Relaxed structures: LaLuAl2O6

Biaxial strain was applied to LaLuAl2O6 in the (010) plane. Positive strain is tensile. Indices refer to the conventional cell of the ordered crystal (Pmma). The atoms and the rest of the lattice relaxed, so that the only stress is the imposed one.

LaLuAl2O6 (Pmma), unstable to distortion according to a learned potential, relaxed in PBE (VASP):
{"group": "Pmma", "cell": {"a": 7.522, "b": 5.313, "c": 5.331}, "sites": [["Al", "2a", 0, 0, 0], ["Al", "2d", 0, 0.5, 0.5], ["La", "2e", 0.25, 0, 0.4956], ["Lu", "2f", 0.25, 0.5, 0.0187], ["O", "2e", 0.25, 0, 0.9332], ["O", "2f", 0.25, 0.5, 0.5987], ["O", "8l", 0.0457, 0.2576, 0.244]]}

LaLuAl2O6 (Pmma), -1.2% biaxial strain in the (010) plane, relaxed in PBE (VASP):
{"group": "Pmma", "cell": {"a": 7.431, "b": 5.348, "c": 5.267}, "sites": [["Al", "2a", 0, 0, 0], ["Al", "2d", 0, 0.5, 0.5], ["La", "2f", 0.25, 0.5, 0.005], ["Lu", "2e", 0.25, 0, 0.4823], ["O", "2e", 0.25, 0, 0.9035], ["O", "2f", 0.25, 0.5, 0.5651], ["O", "8l", 0.0445, 0.2421, 0.2564]]}

LaLuAl2O6 (Pmma), -2.4% biaxial strain in the (010) plane, relaxed in PBE (VASP):
{"group": "Pmma", "cell": {"a": 7.341, "b": 5.384, "c": 5.203}, "sites": [["Al", "2a", 0, 0, 0], ["Al", "2d", 0, 0.5, 0.5], ["La", "2f", 0.25, 0.5, 0.0056], ["Lu", "2e", 0.25, 0, 0.483], ["O", "2e", 0.25, 0, 0.9056], ["O", "2f", 0.25, 0.5, 0.5633], ["O", "8l", 0.0434, 0.2418, 0.2567]]}

LaLuAl2O6 (Pmma), -3.6% biaxial strain in the (010) plane, relaxed in PBE (VASP):
{"group": "Pmma", "cell": {"a": 7.251, "b": 5.423, "c": 5.139}, "sites": [["Al", "2a", 0, 0, 0], ["Al", "2d", 0, 0.5, 0.5], ["La", "2f", 0.25, 0.5, 0.0063], ["Lu", "2e", 0.25, 0, 0.4836], ["O", "2e", 0.25, 0, 0.908], ["O", "2f", 0.25, 0.5, 0.5613], ["O", "8l", 0.0422, 0.2414, 0.2569]]}

LaLuAl2O6 (Pmma), -3.6% biaxial strain in the (010) plane, other dimensions held, relaxed in PBE (VASP):
{"group": "Pmma", "cell": {"a": 7.251, "b": 5.313, "c": 5.139}, "sites": [["Al", "2a", 0, 0, 0], ["Al", "2d", 0, 0.5, 0.5], ["La", "2f", 0.25, 0.5, 0.0047], ["Lu", "2e", 0.25, 0, 0.4855], ["O", "2e", 0.25, 0, 0.9097], ["O", "2f", 0.25, 0.5, 0.5599], ["O", "8l", 0.0411, 0.2416, 0.257]]}
